Relaxed structures: Sn5SSe4

Films of Sn5SSe4 with (100) faces were cut to different thicknesses. Each has the bulk's composition, and bare surfaces. Indices refer to the conventional cell of the ordered crystal (C2/m). On the cubic axes of the simpler crystal in which S and Se aren't told apart, (100) is of the type {211}. The in-plane lattice was held at the bulk's, and all atoms relaxed.

The (100) surface of Sn5SSe4 (C2/m), 6.0 Å film, relaxed in r2SCAN (VASP):
10
Lattice="10.3578 0 0 0 4.2287 0 0 0 17.7689" pbc="T T F"
Se 4.978 2.114 6.432
Sn 10.164 2.114 6.961
Sn 6.605 0 7.084
Se 1.377 0 8.009
Sn 3.448 2.114 8.884
S 8.627 2.114 8.884
Se 5.518 0 9.759
Sn 0.291 0 10.685
Sn 7.089 2.114 10.808
Se 1.918 2.114 11.337

The (100) surface of Sn5SSe4 (C2/m), 6.0 Å film, relaxed in PBEsol (GPAW):
10
Lattice="10.2136 0 0 0 4.1743 0 0 0 17.7689" pbc="T T F"
Se 5.007 2.087 6.52
Sn 9.988 2.087 6.909
Sn 6.639 0 7.207
Se 1.351 0 7.944
Sn 3.4 2.087 8.884
S 8.506 2.087 8.884
Se 5.448 0 9.824
Sn 0.16 0 10.561
Sn 7.025 2.087 10.86
Se 1.792 2.087 11.249

The (100) surface of Sn5SSe4 (C2/m), 12.1 Å film, relaxed in PBEsol (GPAW):
20
Lattice="10.2136 0 0 0 4.1743 0 0 0 23.7997" pbc="T T F"
Se 5.582 2.087 6.201
Sn 9.594 2.087 7.19
Sn 6.906 0 7.306
Se 1.095 0 7.888
Sn 3.653 2.087 8.394
Se 5.231 0 9.498
S 8.603 2.087 9.594
Sn 10.169 0 10.453
Se 2.281 2.087 11.052
Sn 6.57 2.087 11.501
Sn 3.629 0 12.298
Se 7.918 0 12.748
Sn 0.03 2.087 13.347
S 1.596 0 14.206
Se 4.968 2.087 14.302
Sn 6.546 0 15.406
Se 9.104 2.087 15.911
Sn 3.293 2.087 16.494
Sn 0.605 0 16.609
Se 4.617 0 17.598

The (100) surface of Sn5SSe4 (C2/m), 18.1 Å film, relaxed in r2SCAN (VASP):
30
Lattice="10.3578 0 0 0 4.2287 0 0 0 29.8305" pbc="T T F"
Se 5.169 2.114 6.342
Sn 9.807 2.114 6.636
Se 1.156 0 7.226
Sn 6.673 0 7.31
Sn 3.53 2.114 8.524
S 8.705 2.114 9.013
Se 5.126 0 9.698
Sn 10.287 0 9.892
Sn 6.922 2.114 11.309
Se 1.729 2.114 11.375
Se 8.577 0 12.427
Sn 3.332 0 12.496
Sn 0.059 2.114 13.683
Se 5.19 2.114 13.684
S 1.716 0 14.915
Sn 6.895 0 14.915
Sn 3.374 2.114 16.148
Se 8.601 2.114 16.147
Sn 0.101 0 17.334
Se 5.213 0 17.403
Se 1.704 2.114 18.455
Sn 6.869 2.114 18.521
Sn 3.504 0 19.939
Se 8.664 0 20.133
S 5.086 2.114 20.818
Sn 10.26 2.114 21.306
Sn 7.118 0 22.521
Se 2.277 0 22.604
Sn 3.984 2.114 23.195
Se 8.622 2.114 23.488

The (100) surface of Sn5SSe4 (C2/m), 18.1 Å film, relaxed in PBEsol (GPAW):
30
Lattice="10.2136 0 0 0 4.1743 0 0 0 29.8305" pbc="T T F"
Se 5.201 2.087 6.519
Sn 9.751 2.087 6.822
Se 1.274 0 7.452
Sn 6.717 0 7.494
Sn 3.487 2.087 8.647
S 8.542 2.087 9.127
Se 5.112 0 9.886
Sn 10.169 0 10.057
Se 1.726 2.087 11.32
Sn 6.826 2.087 11.335
Sn 3.316 0 12.513
Se 8.496 0 12.513
Sn 0.067 2.087 13.715
Se 5.079 2.087 13.712
S 1.693 0 14.915
Sn 6.799 0 14.915
Sn 3.318 2.087 16.116
Se 8.519 2.087 16.119
Sn 0.069 0 17.318
Se 5.103 0 17.317
Se 1.659 2.087 18.51
Sn 6.773 2.087 18.496
Sn 3.43 0 19.773
Se 8.487 0 19.945
S 5.057 2.087 20.703
Sn 10.112 2.087 21.184
Sn 6.882 0 22.336
Se 2.111 0 22.378
Sn 3.848 2.087 23.009
Se 8.398 2.087 23.311
